Ba2Cu2HfS5 (C2/m)

The starting structure is a calculated one, made by putting other elements into a structure from the Materials Project or the Crystallography Open Database and relaxing it with the learned potential PET-OMat.

Method
Our DFT code relaxed the cell in r2SCAN, with our DFT code's soft PAW datasets, plane waves to 500 eV, Gaussian smearing of 0.02 eV. That geometry also served for the hybrid HSE06 (our DFT code). A copy was also relaxed with PBEsol (our DFT code).

Computing times, on virtual CPUs of a shared AMD EPYC server
Method | k-points | One run
r2SCAN (our DFT code) | 7×7×7 | 2.2 min on 2 CPUs
r2SCAN (VASP) | 7×7×7 | not given
PBEsol (our DFT code) | 7×7×7 | 2.2 min on 1 CPU
r2SCAN+rVV10 (our DFT code) | 7×7×7 | 92 s on 2 CPUs
HSE06 (our DFT code) | 4×4×4 | 2.1 min on 2 CPUs
HISS (our DFT code) | 4×4×4 | 2.2 min on 2 CPUs
HSE06 (VASP) | 4×4×4 | not given
One run is the wall time to compute the 10-atom cell from scratch, at fixed geometry with those k-points, plus any analysis of its bands, orbitals and charges, which differs between methods. Semilocal runs correct the energies, forces and stresses of HSE06 (our DFT code) and HISS (our DFT code) for a coarse k-mesh, and a single run's time leaves them out.

The formation energy's elemental references include the S8 molecule. The HSE06 k-mesh is coarse, which can put its gap about 0.1 eV off.

Structure
The crystal is monoclinic (C2/m). Its primitive cell in fractional coordinates:
a, b, c = 3.94, 7.113, 8.935 Å; α, β, γ = 68.78°, 102.74°, 106.08°
S 0.5 0.5 0.5
S 0.8583 0.0127 0.7039
S 0.1417 0.9873 0.2961
S 0.6082 0.27 0.9464
S 0.3918 0.73 0.0536
Cu 0.5512 0.8103 0.2921
Cu 0.4488 0.1897 0.7079
Ba 0.8218 0.3456 0.2979
Ba 0.1782 0.6544 0.7021
Hf 0 0 0

Stability
At 0 K, PBEsol finds no imaginary vibration at the zone centre.

Properties
Property | r2SCAN | HSE06 | PBEsol
Band gap (eV) | 0.41 | 1.08 | 0.10
Formation energy (eV/atom) | −1.684 | n/a | −1.505
Volume per atom (Å³) | 22.23 | n/a | 21.24
Bulk modulus (GPa) | n/a | n/a | 63
Harmonic-mean electron mass (m_e) | 0.479 | 0.476 | n/a

In r2SCAN the gap is indirect; the valence edge is mainly S p and Cu d; the conduction edge is mainly Hf d. The hybrid HISS in our DFT code disagrees on the band gap, giving 1.40 eV.